Triclinic Cs6FeGe2O8 from first principles

The starting structure is that of Cs6NiSi2O8 (P-1), with Ni replaced by Fe, and Si replaced by Ge.

Method
VASP relaxed the atoms and the lattice in PBE+U, with PBE PAW potentials (O, Fe_pv, Ge_d, Cs_sv), a 520 eV cutoff, Gaussian smearing of 0.05 eV, U = 5.3 eV on Fe d and 4×3×3 k-points along the computed cell's own vectors. r2SCAN was run once at that geometry, with no U, from the same starting spins. The spins are collinear and spin–orbit coupling is left out, so no moment has an orbital part. An atom's moment is the part within a sphere round it, so the atoms' moments needn't add up to the cell's. In a test, such moments on V to Ni lay typically 0.2 to 0.4 μB from measured ordered moments.

Computing times, on virtual CPUs of a shared server
Method | k-points | Work | Runs | Total CPU time
PBE+U (VASP) | 4×3×3 | 1 cell of 17 atoms, relaxed | 5 | 2 h
r2SCAN (VASP) | 4×3×3 | 1 cell of 17 atoms, fixed geometry | 1 | 51 min
A total includes any relaxation, mostly from another method's geometry, and further runs for band edges, spin states, other properties or references, whose cells and meshes can differ.

The PBE+U formation energy is against the pure elements, each relaxed by the same method but with no U on Fe. It includes the fitted corrections of Wang et al. (2021) that the Materials Project uses: −0.687 eV for each O and −2.256 eV for each Fe. In a test on known compounds, such values lay typically 0.05 eV per atom from measured enthalpies, and over 0.18 in one case of ten. It doesn't show whether the crystal is stable against other compounds.

Results
Property | Method and value
Net spin moment of the 17-atom cell | PBE+U gives 4.00 μB, r2SCAN gives 4.00 μB
Formation energy | PBE+U gives −1.934 eV/atom
Volume | PBE+U gives 24.19 Å³ per atom

In PBE+U the state given has parallel spins, and a gap at the computed k-points. Its spins started with sizes of 5 μB on Fe. The crystal was relaxed from a start with parallel spins. No other order was tried, so the true one is left open. The relaxation kept the symmetry of the atoms and their starting spins. Any distortions of under 0.02 Å were then averaged out.

Structure
The crystal is triclinic, P-1 (No. 2), with a = 7.102 Å, b = 7.443 Å, c = 8.368 Å, α = 84.8°, β = 87.5°, γ = 69.0°. These and the sites are of the conventional cell, and the computed one has 17 atoms.

Element | Site | Position | Spin moment in PBE+U (μB) | Spin moment in r2SCAN (μB)
O | 2i | 0.0063, 0.5315, 0.7410 | 0.04 | 0.08
O | 2i | 0.2418, 0.2450, 0.4891 | 0.04 | 0.08
O | 2i | 0.4322, 0.2850, 0.1691 | 0.00 | 0.00
O | 2i | 0.1775, 0.0476, 0.2091 | 0.00 | 0.00
Fe | 1g | 0, 1/2, 1/2 | 3.72 | 3.62
Ge | 2i | 0.2211, 0.2512, 0.2709 | 0.00 | 0.00
Cs | 2i | 0.1981, 0.7012, 0.0189 | 0.00 | 0.00
Cs | 2i | 0.7176, 0.1900, 0.4563 | 0.00 | 0.00
Cs | 2i | 0.3483, 0.1754, 0.8335 | 0.00 | 0.00